Trigonal CsLi2AsBr6 from first principles

This crystal was derived from KLi2AsBr6 (R-3) by replacing K by Cs.

Method
We optimised the atoms and lattice with plane-wave r2SCAN in our DFT code, keeping the symmetry. We then ran the hybrid HSE06 (our DFT code) on the result. For comparison we relaxed it with PBEsol (our DFT code).

Computing times, on virtual CPUs of a shared AMD EPYC server
Method | k-points | One run
r2SCAN (our DFT code) | 5×5×5 | 65 s on 1 CPU
PBEsol (our DFT code) | 5×5×5 | 41 s on 1 CPU
r2SCAN+SOC (our DFT code) | 5×5×5 | 51 s on 2 CPUs
r2SCAN0 (VASP) | 3×3×3 | not given
HSE06 (our DFT code) | 3×3×3 | 56 s on 1 CPU
One run is the wall time to compute the 10-atom cell from scratch, at fixed geometry with those k-points, plus any analysis of its bands, orbitals and charges, which differs between methods.

The formation energy's elemental references include the Br2 molecule.

Structure
The crystal is trigonal (R-3). Its primitive cell in POSCAR format:
CsLi2AsBr6
1.0
-6.7827 0 0
3.3914 -5.874 0
3.3914 1.958 8.6545
Li Cs As Br
2 1 1 6
Direct
0.6634 0.8317 0.4951
0.3366 0.1683 0.5049
0 0 0
0 0.5 0.5
0.7909 0.5545 0.6744
0.2091 0.4455 0.3256
0.438 0.8835 0.6744
0.562 0.1165 0.3256
0.1199 0.2364 0.6744
0.8801 0.7636 0.3256

Properties
Property | Method and value
Band gap (eV) | r2SCAN gives 3.41, HSE06 gives 3.92, PBEsol gives 3.09
Formation energy (eV/atom) | r2SCAN gives −1.407, PBEsol gives −1.310
Volume per atom (Å³) | r2SCAN gives 34.48, PBEsol gives 33.02
Mean static permittivity | r2SCAN gives 11.2, PBEsol gives 9.9
Bulk modulus (GPa) | PBEsol gives 13
Harmonic-mean electron mass (m_e) | PBEsol gives 0.745

In r2SCAN the gap is indirect; the valence edge is mainly Br p; the conduction edge is mainly As p and Br p. r2SCAN+SOC in our DFT code disagrees on the harmonic-mean electron mass, giving 1.251 m_e.

Stability
At 0 K, r2SCAN finds no imaginary vibration at the zone centre.